Orthorhombic RbBF4 from first principles

RbBF4 was derived from NaBF4 (Cmcm) by replacing Na by Rb.

Our DFT code relaxed the cell in PBEsol, with our DFT code's soft PAW datasets, plane waves to 420 eV, Gaussian smearing of 0.02 eV. That geometry also served for the hybrid HSE06 (VASP). A copy was also relaxed with the machine-learned potential SevenNet-0+D3(BJ) and r2SCAN (our DFT code).

Computing times, on virtual CPUs of a shared Intel Xeon (Granite Rapids) server
Method | k-points | One run
PBEsol (our DFT code) | 5×5×3 | 38 s on 1 CPU
r2SCAN (our DFT code) | 5×5×3 | 22 s on 1 CPU
HSE06 (VASP) | 3×3×2 | not given
SevenNet-0+D3(BJ) | n/a | under 1 s on 1 CPU
One run is the wall time to compute the 12-atom cell from scratch, at fixed geometry with those k-points, plus any analysis of its bands, orbitals and charges, which differs between methods.

data_RbBF4
_symmetry_space_group_name_H-M 'Cmcm'
_symmetry_Int_Tables_number 63
_cell_length_a 7.756
_cell_length_b 7.069
_cell_length_c 7.944
_cell_angle_alpha 90
_cell_angle_beta 90
_cell_angle_gamma 90
loop_
_atom_site_label
_atom_site_fract_x
_atom_site_fract_y
_atom_site_fract_z
B1 0 0.1827 0.75
F1 0 0.701 0.1061
F2 0.1476 0.0669 0.75
Rb1 0 0.316 0.25

Rb has 8 F at 2.83 to 2.95 Å; B has 4 F at 1.41 Å.

At 0 K, PBEsol finds no imaginary vibration at the zone centre, though r2SCAN finds almost no stiffness against one strain.

Property | PBEsol | HSE06 | SevenNet-0+D3(BJ) | r2SCAN
Band gap (eV) | 7.59 | 9.78 | n/a | 8.44
Formation energy (eV/atom) | −3.045 | n/a | −3.009 | −3.229
Volume per atom (Å³) | 18.15 | n/a | 18.01 | 18.01
Mean static permittivity | 4.3 | n/a | n/a | 4.1
Bulk modulus (GPa) | 14 | n/a | 15 | n/a
Harmonic-mean electron mass (m_e) | 0.625 | n/a | n/a | 0.630
Mean electronic permittivity | 1.73 | n/a | n/a | 1.69

In PBEsol the gap is indirect; the valence edge is mainly F p; the conduction edge is mainly Rb s.